Relaxed structures: TiMo2Al2

One point defect at a time was put into TiMo2Al2: Al vacancy; Ti vacancy; B interstitial. The perfect cell has 30 atoms. Its lattice was held, and the atoms relaxed.

A neutral Al vacancy in TiMo2Al2 (P4/mbm), 30-atom cell, relaxed in r2SCAN:
{"group": "Amm2", "cell": {"a": 10.171, "b": 9.551, "c": 9.551}, "sites": [["Al", "2a", 0, 0, 0.109], ["Al", "4c", 0.3306, 0, 0.8728], ["Al", "4c", 0.3334, 0, 0.1278], ["Al", "4d", 0, 0.1283, 0.4989], ["Al", "8f", 0.3317, 0.1272, 0.5006], ["Mo", "2b", 0.5, 0, 0.3281], ["Mo", "2b", 0.5, 0, 0.6739], ["Mo", "4c", 0.1632, 0, 0.6747], ["Mo", "4c", 0.1649, 0, 0.3257], ["Mo", "4e", 0.5, 0.1728, 0.9987], ["Mo", "8f", 0.1679, 0.1745, 0.0011], ["Ti", "4d", 0, 0.2345, 0.7567], ["Ti", "8f", 0.3295, 0.2498, 0.7501]]}

A neutral Al vacancy in TiMo2Al2 (P4/mbm), 30-atom cell, relaxed in PBEsol:
{"group": "Amm2", "cell": {"a": 10.102, "b": 9.514, "c": 9.514}, "sites": [["Al", "2a", 0, 0, 0.1097], ["Al", "4c", 0.3316, 0, 0.8722], ["Al", "4c", 0.3334, 0, 0.1282], ["Al", "4d", 0, 0.1288, 0.4991], ["Al", "8f", 0.3309, 0.1276, 0.5009], ["Mo", "2b", 0.5, 0, 0.3289], ["Mo", "2b", 0.5, 0, 0.673], ["Mo", "4c", 0.1623, 0, 0.6762], ["Mo", "4c", 0.1645, 0, 0.3257], ["Mo", "4e", 0.5, 0.1728, 0.9988], ["Mo", "8f", 0.1675, 0.1732, 0.9993], ["Ti", "4d", 0, 0.2339, 0.7572], ["Ti", "8f", 0.3295, 0.2499, 0.7503]]}

A neutral Al vacancy in TiMo2Al2 (P4/mbm), 30-atom cell, relaxed in r2SCAN+SOC:
{"group": "Amm2", "cell": {"a": 10.168, "b": 9.553, "c": 9.553}, "sites": [["Al", "2a", 0, 0, 0.1089], ["Al", "4c", 0.3307, 0, 0.8728], ["Al", "4c", 0.3333, 0, 0.1278], ["Al", "4d", 0, 0.1283, 0.499], ["Al", "8f", 0.3317, 0.1272, 0.5005], ["Mo", "2b", 0.5, 0, 0.3281], ["Mo", "2b", 0.5, 0, 0.6739], ["Mo", "4c", 0.1633, 0, 0.6747], ["Mo", "4c", 0.1648, 0, 0.3257], ["Mo", "4e", 0.5, 0.1728, 0.9989], ["Mo", "8f", 0.1679, 0.1745, 0.001], ["Ti", "4d", 0, 0.2346, 0.7567], ["Ti", "8f", 0.3296, 0.2498, 0.75]]}

A neutral Ti vacancy in TiMo2Al2 (P4/mbm), 30-atom cell, relaxed in r2SCAN:
{"group": "P4/m", "cell": {"a": 6.754, "c": 10.171}, "sites": [["Al", "4j", 0.1082, 0.3411, 0], ["Al", "8l", 0.126, 0.3696, 0.3332], ["Mo", "4k", 0.1713, 0.6728, 0.5], ["Mo", "8l", 0.1824, 0.6585, 0.1692], ["Ti", "1c", 0.5, 0.5, 0], ["Ti", "2g", 0, 0, 0.3241], ["Ti", "2h", 0.5, 0.5, 0.3299]]}

A neutral Ti vacancy in TiMo2Al2 (P4/mbm), 30-atom cell, relaxed in PBEsol:
{"group": "P4/m", "cell": {"a": 6.727, "c": 10.102}, "sites": [["Al", "4j", 0.1071, 0.3384, 0], ["Al", "8l", 0.126, 0.3686, 0.3332], ["Mo", "4k", 0.171, 0.6723, 0.5], ["Mo", "8l", 0.1834, 0.6567, 0.1691], ["Ti", "1c", 0.5, 0.5, 0], ["Ti", "2g", 0, 0, 0.3223], ["Ti", "2h", 0.5, 0.5, 0.3303]]}

A neutral Ti vacancy in TiMo2Al2 (P4/mbm), 30-atom cell, relaxed in r2SCAN+SOC:
{"group": "P4/m", "cell": {"a": 6.755, "c": 10.168}, "sites": [["Al", "4j", 0.1082, 0.3412, 0], ["Al", "8l", 0.126, 0.3696, 0.3332], ["Mo", "4k", 0.1713, 0.6728, 0.5], ["Mo", "8l", 0.1824, 0.6584, 0.1692], ["Ti", "1c", 0.5, 0.5, 0], ["Ti", "2g", 0, 0, 0.3242], ["Ti", "2h", 0.5, 0.5, 0.33]]}

A neutral B interstitial in TiMo2Al2 (P4/mbm), 30-atom cell, relaxed in r2SCAN:
{"group": "P4/m", "cell": {"a": 6.754, "c": 10.171}, "sites": [["Al", "4k", 0.1265, 0.6295, 0.5], ["Al", "8l", 0.1287, 0.6277, 0.1682], ["B", "1a", 0, 0, 0], ["Mo", "4j", 0.1653, 0.3157, 0], ["Mo", "8l", 0.1761, 0.331, 0.3348], ["Ti", "1b", 0, 0, 0.5], ["Ti", "1d", 0.5, 0.5, 0.5], ["Ti", "2g", 0, 0, 0.2083], ["Ti", "2h", 0.5, 0.5, 0.1651]]}

A neutral B interstitial in TiMo2Al2 (P4/mbm), 30-atom cell, relaxed in PBEsol:
{"group": "P4/m", "cell": {"a": 6.727, "c": 10.102}, "sites": [["Al", "4k", 0.1268, 0.6303, 0.5], ["Al", "8l", 0.1293, 0.6282, 0.1679], ["B", "1a", 0, 0, 0], ["Mo", "4j", 0.1636, 0.3148, 0], ["Mo", "8l", 0.1758, 0.332, 0.3348], ["Ti", "1b", 0, 0, 0.5], ["Ti", "1d", 0.5, 0.5, 0.5], ["Ti", "2g", 0, 0, 0.2099], ["Ti", "2h", 0.5, 0.5, 0.1654]]}

A neutral B interstitial in TiMo2Al2 (P4/mbm), 30-atom cell, relaxed in r2SCAN+SOC:
{"group": "P4/m", "cell": {"a": 6.755, "c": 10.168}, "sites": [["Al", "4k", 0.1265, 0.6295, 0.5], ["Al", "8l", 0.1287, 0.6277, 0.1681], ["B", "1a", 0, 0, 0], ["Mo", "4j", 0.1652, 0.3156, 0], ["Mo", "8l", 0.1761, 0.3311, 0.3348], ["Ti", "1b", 0, 0, 0.5], ["Ti", "1d", 0.5, 0.5, 0.5], ["Ti", "2g", 0, 0, 0.2084], ["Ti", "2h", 0.5, 0.5, 0.1651]]}
